Pd5CuSn6 (P-3m1)

Pd5CuSn6 was built from Au5CuSn6 (P-3m1; itself made from AuSn by substitution) by replacing Au by Pd.

The geometry is from PBEsol (VASP, 500 eV cutoff) under symmetry constraints. Values from the machine-learned potential SevenNet-l3i5, r2SCAN (our DFT code) and PBE (our DFT code) follow a separate relaxation.

Computing times, on virtual CPUs of a shared Intel Xeon (Granite Rapids) server
Method | k-points | One run
PBEsol (VASP) | 9×9×2 | not given
PBE (our DFT code) | 9×9×2 | 35 s on 1 CPU
r2SCAN (our DFT code) | 9×9×2 | 2 min on 1 CPU
SevenNet-l3i5 | n/a | under 1 s on 1 CPU
One run is the wall time to compute the 12-atom cell from scratch, at fixed geometry with those k-points, plus any analysis of its bands, orbitals and charges, which differs between methods.

The density of states is a broadened average over interpolated bands, and can be 20% or more from the value at the Fermi level itself.

{"space_group": "P-3m1 (No. 164)", "abc_angstrom": [4.06, 4.06, 16.39], "angles": [90, 90, 120], "sites": [["Cu", "1b", 0, 0, 0.5], ["Sn", "2d", 0.6667, 0.3333, 0.0846], ["Sn", "2d", 0.6667, 0.3333, 0.4215], ["Sn", "2d", 0.3333, 0.6667, 0.2539], ["Pd", "1a", 0, 0, 0], ["Pd", "2c", 0, 0, 0.1681], ["Pd", "2c", 0, 0, 0.338]]}

Property | PBEsol | SevenNet-l3i5 | r2SCAN | PBE
Formation energy (eV/atom) | −0.469 | −0.418 | −0.412 | −0.421
Volume per atom (Å³) | 19.50 | 20.45 | 19.85 | 20.47
Bulk modulus (GPa) | n/a | 90 | n/a | n/a
Density of states within 0.4 eV of E_F (states/eV per atom) | 0.41 | n/a | 0.39 | 0.44
Highest phonon at Γ (cm⁻¹) | n/a | 201 | n/a | n/a

It has no band gap in PBEsol, and the states at the Fermi level are mainly Pd d and Sn p.

At 0 K, PBEsol in our DFT code finds no imaginary vibration at the zone centre, though SevenNet-l3i5 finds it unstable, with imaginary vibration in a supercell of 48 atoms (down to 36i cm⁻¹).